Relaxed structures: B6O

The amount of N in B6O was varied, by putting it in place of one O atom in cells of 56 and 28 atoms. In each cell the atoms and the lattice relaxed.

N substituting for O in B6O (R-3m), 12.5% N, spin-polarized, relaxed in r2SCAN (VASP):
{"group": "R3m", "cell": {"a": 10.769, "c": 12.273}, "sites": [["B", "9b", 0.0553, 0.1105, 0.1128], ["B", "9b", 0.0788, 0.1575, 0.3603], ["B", "9b", 0.0876, 0.1752, 0.9739], ["B", "9b", 0.1101, 0.555, 0.8873], ["B", "9b", 0.1104, 0.0552, 0.8876], ["B", "9b", 0.1582, 0.0791, 0.64], ["B", "9b", 0.175, 0.0875, 0.0265], ["B", "9b", 0.222, 0.444, 0.4459], ["B", "18c", 0.0088, 0.254, 0.6927], ["B", "18c", 0.0543, 0.4438, 0.1125], ["B", "18c", 0.0867, 0.4119, 0.9743], ["B", "18c", 0.111, 0.3884, 0.2208], ["N", "3a", 0, 0, 0.3731], ["O", "3a", 0, 0, 0.6216], ["O", "9b", 0, 0.5, 0.3777], ["O", "9b", 0.1667, 0.3334, 0.956]]}

N substituting for O in B6O (R-3m), 12.5% N, spin-polarized, relaxed in PBEsol (GPAW):
{"group": "R3m", "cell": {"a": 10.749, "c": 12.247}, "sites": [["B", "9b", 0.0553, 0.1105, 0.1128], ["B", "9b", 0.0785, 0.1569, 0.3604], ["B", "9b", 0.0878, 0.1755, 0.9739], ["B", "9b", 0.1098, 0.5549, 0.8874], ["B", "9b", 0.1104, 0.0552, 0.8877], ["B", "9b", 0.1578, 0.0789, 0.6399], ["B", "9b", 0.1753, 0.0876, 0.0265], ["B", "9b", 0.2221, 0.4441, 0.4458], ["B", "18c", 0.0091, 0.2542, 0.6926], ["B", "18c", 0.0541, 0.4437, 0.1124], ["B", "18c", 0.0868, 0.4118, 0.9743], ["B", "18c", 0.111, 0.3885, 0.2208], ["N", "3a", 0, 0, 0.3737], ["O", "3a", 0, 0, 0.621], ["O", "9b", 0.1667, 0.3333, 0.7116], ["O", "9b", 0.1667, 0.3335, 0.9555]]}

N substituting for O in B6O (R-3m), 25% N, spin-polarized, relaxed in r2SCAN (VASP):
{"group": "R3m", "cell": {"a": 5.392, "c": 24.535}, "sites": [["B", "9b", 0.0162, 0.5081, 0.846], ["B", "9b", 0.0167, 0.5084, 0.3465], ["B", "9b", 0.1104, 0.2209, 0.0563], ["B", "9b", 0.1109, 0.2218, 0.5562], ["B", "9b", 0.175, 0.3501, 0.9869], ["B", "9b", 0.1765, 0.353, 0.4867], ["B", "9b", 0.2211, 0.1105, 0.9437], ["B", "9b", 0.2218, 0.1109, 0.4437], ["N", "3a", 0, 0, 0.8135], ["O", "3a", 0, 0, 0.1883], ["O", "3a", 0, 0, 0.3112], ["O", "3a", 0, 0, 0.689]]}

N substituting for O in B6O (R-3m), 25% N, spin-polarized, relaxed in PBEsol (GPAW):
{"group": "R3m", "cell": {"a": 5.382, "c": 24.477}, "sites": [["B", "9b", 0.0173, 0.5087, 0.3465], ["B", "9b", 0.0208, 0.5104, 0.8466], ["B", "9b", 0.1105, 0.221, 0.0563], ["B", "9b", 0.1109, 0.2217, 0.5562], ["B", "9b", 0.175, 0.3501, 0.4874], ["B", "9b", 0.1754, 0.3507, 0.9868], ["B", "9b", 0.2209, 0.1105, 0.9437], ["B", "9b", 0.2211, 0.1105, 0.4438], ["N", "3a", 0, 0, 0.1868], ["O", "3a", 0, 0, 0.3108], ["O", "3a", 0, 0, 0.689], ["O", "3a", 0, 0, 0.8115]]}
